Relaxed structures: TaCo3

The amount of Mo in TaCo3 was varied, by putting it in place of one Ta atom in cells of 32 and 20 atoms. In each cell the atoms and the lattice relaxed.

Mo substituting for Ta in TaCo3 (I4/mmm), 12.5% Mo, spin-polarized, relaxed in PBEsol:
{"group": "P4/mmm", "cell": {"a": 7.19, "c": 7.237}, "sites": [["Co", "1b", 0, 0, 0.5], ["Co", "1d", 0.5, 0.5, 0.5], ["Co", "2e", 0, 0.5, 0.5], ["Co", "4j", 0.2473, 0.2473, 0], ["Co", "8s", 0, 0.247, 0.2471], ["Co", "8t", 0.2495, 0.5, 0.2494], ["Mo", "1a", 0, 0, 0], ["Ta", "1c", 0.5, 0.5, 0], ["Ta", "2f", 0, 0.5, 0], ["Ta", "4k", 0.2498, 0.2498, 0.5]]}

Mo substituting for Ta in TaCo3 (I4/mmm), 12.5% Mo, spin-polarized, relaxed in r2SCAN (doubtful):
{"group": "P4/mmm", "cell": {"a": 7.228, "c": 7.359}, "sites": [["Co", "1b", 0, 0, 0.5], ["Co", "1d", 0.5, 0.5, 0.5], ["Co", "2e", 0, 0.5, 0.5], ["Co", "4j", 0.2477, 0.2477, 0], ["Co", "8s", 0, 0.2454, 0.2472], ["Co", "8t", 0.248, 0.5, 0.2496], ["Mo", "1a", 0, 0, 0], ["Ta", "1c", 0.5, 0.5, 0], ["Ta", "2f", 0, 0.5, 0], ["Ta", "4k", 0.2501, 0.2501, 0.5]]}

Mo substituting for Ta in TaCo3 (I4/mmm), 20% Mo, spin-polarized, relaxed in PBEsol:
{"group": "I4/m", "cell": {"a": 8.03, "c": 7.226}, "sites": [["Co", "2b", 0, 0, 0.5], ["Co", "4d", 0, 0.5, 0.25], ["Co", "8h", 0.0995, 0.2968, 0], ["Co", "16i", 0.0994, 0.8022, 0.2471], ["Mo", "2a", 0, 0, 0], ["Ta", "8h", 0.0989, 0.2996, 0.5]]}

Mo substituting for Ta in TaCo3 (I4/mmm), 20% Mo, spin-polarized, relaxed in r2SCAN (doubtful):
{"group": "I4/m", "cell": {"a": 8.071, "c": 7.358}, "sites": [["Co", "2b", 0, 0, 0.5], ["Co", "4d", 0, 0.5, 0.25], ["Co", "8h", 0.0995, 0.2969, 0], ["Co", "16i", 0.0998, 0.8036, 0.2475], ["Mo", "2a", 0, 0, 0], ["Ta", "8h", 0.0986, 0.3003, 0.5]]}
